Relaxed structures: HfNi2Sn

In HfNi2Sn, one Hf atom in 8 was replaced by Nb or W. All runs used one cell of 32 atoms, in which the atoms and the lattice relaxed.

Nb substituting for Hf in HfNi2Sn (Fm-3m), 1 in 8, relaxed in r2SCAN:
{"group": "Fm-3m", "cell": {"a": 12.435}, "sites": [["Hf", "4b", 0, 0, 0.5], ["Hf", "24d", 0, 0.25, 0.25], ["Nb", "4a", 0, 0, 0], ["Ni", "32f", 0.1224, 0.1224, 0.1224], ["Ni", "32f", 0.1248, 0.1248, 0.3752], ["Sn", "8c", 0.25, 0.25, 0.25], ["Sn", "24e", 0, 0, 0.2502]]}

Nb substituting for Hf in HfNi2Sn (Fm-3m), 1 in 8, relaxed in PBEsol:
{"group": "Fm-3m", "cell": {"a": 12.379}, "sites": [["Hf", "4b", 0, 0, 0.5], ["Hf", "24d", 0, 0.25, 0.25], ["Nb", "4a", 0, 0, 0], ["Ni", "32f", 0.1227, 0.1227, 0.1227], ["Ni", "32f", 0.1247, 0.1247, 0.3753], ["Sn", "8c", 0.25, 0.25, 0.25], ["Sn", "24e", 0, 0, 0.2499]]}

Nb substituting for Hf in HfNi2Sn (Fm-3m), 1 in 8, relaxed in r2SCAN+SOC:
{"group": "Fm-3m", "cell": {"a": 12.431}, "sites": [["Hf", "4b", 0, 0, 0.5], ["Hf", "24d", 0, 0.25, 0.25], ["Nb", "4a", 0, 0, 0], ["Ni", "32f", 0.1225, 0.1225, 0.1225], ["Ni", "32f", 0.1248, 0.1248, 0.3752], ["Sn", "8c", 0.25, 0.25, 0.25], ["Sn", "24e", 0, 0, 0.2501]]}

W substituting for Hf in HfNi2Sn (Fm-3m), 1 in 8, relaxed in r2SCAN:
{"group": "Fm-3m", "cell": {"a": 12.427}, "sites": [["Hf", "4b", 0, 0, 0.5], ["Hf", "24d", 0, 0.25, 0.25], ["Ni", "32f", 0.1178, 0.1178, 0.1178], ["Ni", "32f", 0.1253, 0.1253, 0.3747], ["Sn", "8c", 0.25, 0.25, 0.25], ["Sn", "24e", 0, 0, 0.252], ["W", "4a", 0, 0, 0]]}

W substituting for Hf in HfNi2Sn (Fm-3m), 1 in 8, relaxed in PBEsol:
{"group": "Fm-3m", "cell": {"a": 12.372}, "sites": [["Hf", "4b", 0, 0, 0.5], ["Hf", "24d", 0, 0.25, 0.25], ["Ni", "32f", 0.1183, 0.1183, 0.1183], ["Ni", "32f", 0.1253, 0.1253, 0.3747], ["Sn", "8c", 0.25, 0.25, 0.25], ["Sn", "24e", 0, 0, 0.2519], ["W", "4a", 0, 0, 0]]}

W substituting for Hf in HfNi2Sn (Fm-3m), 1 in 8, relaxed in r2SCAN+SOC:
{"group": "Fm-3m", "cell": {"a": 12.423}, "sites": [["Hf", "4b", 0, 0, 0.5], ["Hf", "24d", 0, 0.25, 0.25], ["Ni", "32f", 0.1179, 0.1179, 0.1179], ["Ni", "32f", 0.1254, 0.1254, 0.3746], ["Sn", "8c", 0.25, 0.25, 0.25], ["Sn", "24e", 0, 0, 0.252], ["W", "4a", 0, 0, 0]]}
